Relaxed structures: CuInSe2

Films of CuInSe2 with (110) faces were cut to different thicknesses. Each has the bulk's composition, and bare surfaces. The in-plane lattice was held at the bulk's, and all atoms relaxed.

The (110) surface of CuInSe2 (I-42d), 12.2 Å film, relaxed in PBEsol (VASP):
24
Lattice="7.0936 0.0009 0 -2.404 6.6738 0 0 0 23.4568" pbc="T T F"
Se 2.183 5.67 6.375
Se 0.049 2.565 6.538
In 6.642 0.13 7.254
Cu 2.07 3.537 7.256
Cu 1.419 6.566 8.429
Se 3.555 2.315 8.591
In -1.142 3.389 8.69
Se -0.965 5.979 8.807
Se 2.467 5.892 10.521
Cu 0.052 0.003 10.646
In 2.402 3.274 10.747
Se -0.062 2.394 10.869
Se -1.264 5.731 12.588
In 1.2 6.611 12.709
Cu -1.15 3.34 12.811
Se 3.669 2.555 12.936
Se 0.237 2.642 14.649
In 0.06 0.052 14.767
Se 2.353 5.652 14.866
Cu 2.621 3.23 15.027
Cu 3.272 0.2 16.201
In 5.44 3.467 16.203
Se -1.153 5.901 16.919
Se 3.385 2.333 17.082
